Relaxed structures: LaAl2Si2

In LaAl2Si2, every Al atom was replaced by Mg or Ga. Each began in the structure of LaAl2Si2, and the atoms and the lattice relaxed within its symmetry.

LaAl2Si2 (P-3m1), relaxed in r2SCAN (VASP):
{"group": "P-3m1", "cell": {"a": 4.224, "c": 7.033}, "sites": [["Al", "2d", "1/3", "2/3", 0.3656], ["La", "1a", 0, 0, 0], ["Si", "2d", "1/3", "2/3", 0.725]]}

LaAl2Si2 (P-3m1), relaxed in optB88-vdW (VASP):
{"group": "P-3m1", "cell": {"a": 4.253, "c": 6.998}, "sites": [["Al", "2d", "1/3", "2/3", 0.362], ["La", "1a", 0, 0, 0], ["Si", "2d", "1/3", "2/3", 0.726]]}

LaAl2Si2 (P-3m1), relaxed in BEEF-vdW (VASP):
{"group": "P-3m1", "cell": {"a": 4.237, "c": 7.009}, "sites": [["Al", "2d", "1/3", "2/3", 0.3634], ["La", "1a", 0, 0, 0], ["Si", "2d", "1/3", "2/3", 0.7262]]}

LaAl2Si2 (P-3m1), relaxed in MS2 (VASP):
{"group": "P-3m1", "cell": {"a": 4.219, "c": 6.965}, "sites": [["Al", "2d", "1/3", "2/3", 0.3601], ["La", "1a", 0, 0, 0], ["Si", "2d", "1/3", "2/3", 0.7243]]}

LaAl2Si2 (P-3m1), relaxed in WC (SIESTA):
{"group": "P-3m1", "cell": {"a": 4.231, "c": 6.917}, "sites": [["Al", "2d", "1/3", "2/3", 0.3624], ["La", "1a", 0, 0, 0], ["Si", "2d", "1/3", "2/3", 0.7305]]}

LaMg2Si2 (P-3m1), relaxed in r2SCAN (VASP):
{"group": "P-3m1", "cell": {"a": 4.449, "c": 7.202}, "sites": [["La", "1a", 0, 0, 0], ["Mg", "2d", "1/3", "2/3", 0.3686], ["Si", "2d", "1/3", "2/3", 0.7532]]}

LaMg2Si2 (P-3m1), relaxed in PBEsol (GPAW):
{"group": "P-3m1", "cell": {"a": 4.438, "c": 7.04}, "sites": [["La", "1a", 0, 0, 0], ["Mg", "2d", "1/3", "2/3", 0.3646], ["Si", "2d", "1/3", "2/3", 0.7598]]}

LaMg2Si2 (P-3m1), relaxed in optB88-vdW (VASP):
{"group": "P-3m1", "cell": {"a": 4.453, "c": 7.172}, "sites": [["La", "1a", 0, 0, 0], ["Mg", "2d", "1/3", "2/3", 0.3667], ["Si", "2d", "1/3", "2/3", 0.7546]]}

LaMg2Si2 (P-3m1), relaxed in BEEF-vdW (VASP):
{"group": "P-3m1", "cell": {"a": 4.465, "c": 7.17}, "sites": [["La", "1a", 0, 0, 0], ["Mg", "2d", "1/3", "2/3", 0.3667], ["Si", "2d", "1/3", "2/3", 0.7553]]}

LaMg2Si2 (P-3m1), relaxed in MS2 (VASP):
{"group": "P-3m1", "cell": {"a": 4.449, "c": 7.108}, "sites": [["La", "1a", 0, 0, 0], ["Mg", "2d", "1/3", "2/3", 0.364], ["Si", "2d", "1/3", "2/3", 0.7544]]}

LaGa2Si2 (P-3m1), relaxed in PBEsol (GPAW) (doubtful: two programs disagree under PBEsol):
{"group": "P-3m1", "cell": {"a": 4.305, "c": 6.686}, "sites": [["Ga", "2d", "1/3", "2/3", 0.3462], ["La", "1a", 0, 0, 0], ["Si", "2d", "1/3", "2/3", 0.7231]]}

LaGa2Si2 (P-3m1), relaxed in optB88-vdW (VASP):
{"group": "P-3m1", "cell": {"a": 4.348, "c": 6.761}, "sites": [["Ga", "2d", "1/3", "2/3", 0.347], ["La", "1a", 0, 0, 0], ["Si", "2d", "1/3", "2/3", 0.7211]]}

LaGa2Si2 (P-3m1), relaxed in BEEF-vdW (VASP):
{"group": "P-3m1", "cell": {"a": 4.344, "c": 6.791}, "sites": [["Ga", "2d", "1/3", "2/3", 0.3492], ["La", "1a", 0, 0, 0], ["Si", "2d", "1/3", "2/3", 0.7223]]}

LaGa2Si2 (P-3m1), relaxed in MS2 (VASP):
{"group": "P-3m1", "cell": {"a": 4.258, "c": 6.763}, "sites": [["Ga", "2d", "1/3", "2/3", 0.3544], ["La", "1a", 0, 0, 0], ["Si", "2d", "1/3", "2/3", 0.7209]]}

LaGa2Si2 (P-3m1), relaxed in WC (SIESTA):
{"group": "P-3m1", "cell": {"a": 4.301, "c": 6.692}, "sites": [["Ga", "2d", "1/3", "2/3", 0.346], ["La", "1a", 0, 0, 0], ["Si", "2d", "1/3", "2/3", 0.7218]]}

LaGa2Si2 (P-3m1), held on the lattice of LaAl2Si2, relaxed in r2SCAN (VASP):
{"group": "P-3m1", "cell": {"a": 4.224, "c": 7.033}, "sites": [["Ga", "2d", "1/3", "2/3", 0.3548], ["La", "1a", 0, 0, 0], ["Si", "2d", "1/3", "2/3", 0.7173]]}

LaGa2Si2 (P-3m1), held on the lattice of LaAl2Si2, relaxed in PBEsol (GPAW):
{"group": "P-3m1", "cell": {"a": 4.218, "c": 6.921}, "sites": [["Ga", "2d", "1/3", "2/3", 0.3533], ["La", "1a", 0, 0, 0], ["Si", "2d", "1/3", "2/3", 0.7235]]}

LaGa2Si2 (P-3m1), held on the lattice of LaAl2Si2, relaxed in optB88-vdW (VASP):
{"group": "P-3m1", "cell": {"a": 4.253, "c": 6.998}, "sites": [["Ga", "2d", "1/3", "2/3", 0.3531], ["La", "1a", 0, 0, 0], ["Si", "2d", "1/3", "2/3", 0.7206]]}

LaGa2Si2 (P-3m1), held on the lattice of LaAl2Si2, relaxed in BEEF-vdW (VASP):
{"group": "P-3m1", "cell": {"a": 4.237, "c": 7.008}, "sites": [["Ga", "2d", "1/3", "2/3", 0.3546], ["La", "1a", 0, 0, 0], ["Si", "2d", "1/3", "2/3", 0.7216]]}

LaGa2Si2 (P-3m1), held on the lattice of LaAl2Si2, relaxed in MS2 (VASP):
{"group": "P-3m1", "cell": {"a": 4.219, "c": 6.965}, "sites": [["Ga", "2d", "1/3", "2/3", 0.357], ["La", "1a", 0, 0, 0], ["Si", "2d", "1/3", "2/3", 0.7196]]}
